Monoclinic V7FeO12 from first principles

The starting structure is that of BiMn7O12 (Cm), with Mn replaced by V, and Bi replaced by Fe.

VASP relaxed the atoms and the lattice in PBE+U, with PBE PAW potentials (O, V_pv, Fe_pv), a 520 eV cutoff, Gaussian smearing of 0.05 eV, U = 3.25 eV on V d, U = 5.3 eV on Fe d and 4×4×4 k-points along the computed cell's own vectors. r2SCAN was run once at that geometry, with no U, from the same starting spins. The spins are collinear and spin–orbit coupling is left out, so no moment has an orbital part. An atom's moment is the part within a sphere round it, so the atoms' moments needn't add up to the cell's. In a test, such moments on V to Ni lay typically 0.2 to 0.4 μB from measured ordered moments. In a test, a search of spin orders like the one below ended with antiparallel spins for three in four known antiferromagnets, and with parallel ones for seven in eight ferromagnets.

Computing times, on virtual CPUs of a shared server
Method | k-points | Work | Runs | Total CPU time
PBE+U (VASP) | 4×4×4 | 1 cell of 20 atoms, relaxed | 8 | 5.5 h
r2SCAN (VASP) | 4×4×4 | 1 cell of 20 atoms, fixed geometry | 1 | 58 min
A total includes any relaxation, mostly from another method's geometry, and further runs for band edges, spin states, other properties or references, whose cells and meshes can differ.

A machine-learned potential finds that the relaxed structure, once disturbed, distorts and gains about 16 meV per atom or more. In a metal, r2SCAN tends to overstate moments. The PBE+U formation energy is against the pure elements, each relaxed by the same method but with no U on V or Fe. It includes the fitted corrections of Wang et al. (2021) that the Materials Project uses: −0.687 eV for each O, −1.700 eV for each V and −2.256 eV for each Fe. In a test on known compounds, such values lay typically 0.05 eV per atom from measured enthalpies, and over 0.18 in one case of ten. It doesn't show whether the crystal is stable against other compounds.

Property | Method and value
Net spin moment of the 20-atom cell | PBE+U gives 17.00 μB, r2SCAN gives 17.00 μB
Formation energy | PBE+U gives −2.287 eV/atom
Volume | PBE+U gives 10.82 Å³ per atom

In PBE+U the state given has parallel spins, and no gap or one of under 0.1 eV. Its spins started with sizes of 3 μB on V and 5 μB on Fe. The crystal was first relaxed from a start with parallel spins, and two other patterns of signs were then tried at that geometry. The first state is the one given. The nearest other had antiparallel spins that don't cancel, with a net moment of 3.00 μB for this cell, and lay within 1 meV per atom of Fe or V of it, above or below. So small a difference leaves the true order open. The relaxation kept the symmetry of the atoms and their starting spins. Any distortions of under 0.02 Å were then averaged out.

The crystal is monoclinic (Cm). Its 20-atom cell in JSON:
{"lattice_angstrom": [[5.4444, -3.8041, 0.0255], [5.4444, 3.8041, 0.0255], [-5.4058, 0.0, 5.1979]], "species": ["O", "O", "O", "O", "O", "O", "O", "O", "O", "O", "O", "O", "V", "V", "V", "V", "V", "V", "V", "Fe"], "fractional": [[0.1659, 0.1659, 0.8446], [0.7941, 0.7941, 0.4627], [0.7813, 0.7813, 0.0961], [0.138, 0.138, 0.4083], [0.3002, 0.704, 0.8381], [0.704, 0.3002, 0.8381], [0.5385, 0.8843, 0.7146], [0.8843, 0.5385, 0.7146], [0.6723, 0.3296, 0.2023], [0.3296, 0.6723, 0.2023], [0.5268, 0.1453, 0.3289], [0.1453, 0.5268, 0.3289], [0.9781, 0.9781, 0.4704], [0.5618, 0.5618, 0.0648], [0.512, 0.512, 0.4401], [0.4721, 0.0, 0.9875], [0.0, 0.4721, 0.9875], [0.4976, 0.0203, 0.5077], [0.0203, 0.4976, 0.5077], [0.9295, 0.9295, 0.9998]]}

Spin moments in μB, in the same order of atoms:
PBE+U: −0.06 −0.03 0.01 −0.01 −0.04 −0.04 −0.01 −0.01 −0.02 −0.02 −0.05 −0.05 1.98 1.90 1.87 1.62 1.62 1.88 1.88 3.75
r2SCAN: −0.06 −0.02 0.04 0.02 −0.07 −0.07 0.01 0.01 −0.03 −0.03 −0.05 −0.05 2.05 1.82 1.81 1.63 1.63 1.82 1.82 3.63